Computed properties of Hg2Mg4SeTe5 (P3m1)

This crystal was built from Cd2Zn4SeTe5 (P3m1; itself made from ZnTe by substitution) by replacing Cd by Hg, then replacing Zn by Mg.

We optimised the atoms and lattice with plane-wave PBEsol in VASP, keeping the symmetry. For comparison we relaxed it with the hybrid HSE06 (VASP) and the machine-learned potential PET-OMAD-S+D3(BJ).

Computing times, on virtual CPUs of a shared AMD EPYC server
Method | k-points | One run
PBEsol (VASP) | 7×7×1 | 85 s on 1 CPU
r2SCAN (VASP) | 7×7×1 | 4.1 min on 2 CPUs
HSEsol (VASP) | 4×4×1 | 2.7 min on 6 CPUs
HSE06 (VASP) | 4×4×1 | 2.2 min on 16 CPUs
PET-OMAD-S+D3(BJ) | n/a | under 1 s on 1 CPU
One run is the wall time to compute the 12-atom cell from scratch, at fixed geometry with those k-points, plus any analysis of its bands, orbitals and charges, which differs between methods. Semilocal runs correct the energies, forces and stresses of HSE06 (VASP) for a coarse k-mesh, and a single run's time leaves them out.

Spin-orbit coupling is left out of the properties listed below, though the crystal holds Hg and Te. The HSE06 k-mesh is coarse, which can put its gap about 0.1 eV off.

The crystal is trigonal (P3m1). Its primitive cell in extended XYZ format, in Å:
12
Lattice="4.5242 0 0 -2.2621 3.9181 0 0 0 22.0328" pbc="T T T"
Mg 2.262 1.306 2.103
Mg 0 0 5.299
Mg 0 2.612 9.049
Mg 2.262 1.306 12.792
Se 0 0 2.727
Hg 0 0 16.538
Hg 0 2.612 20.342
Te 0 2.612 6.257
Te 2.262 1.306 9.997
Te 0 0 13.717
Te 0 2.612 17.539
Te 2.262 1.306 21.344

Hg has 4 Te at 2.80 to 2.82 Å.

Property | PBEsol | HSE06 | PET-OMAD-S+D3(BJ)
Band gap (eV) | 0.22 | 0.98 | n/a
Formation energy (eV/atom) | −0.642 | −0.828 | −0.570
Volume per atom (Å³) | 32.55 | 32.96 | 31.27
Bulk modulus (GPa) | 39 | n/a | n/a
Shear modulus (GPa) | 13 | n/a | n/a
Debye temperature from elasticity (K) | 165 | n/a | n/a

The PBEsol gap is so narrow that the bands may be crossed or inverted.

At 0 K, PBEsol finds no imaginary vibration at the zone centre, though PET-OMAD-S+D3(BJ) finds a vibration that is very soft or unstable.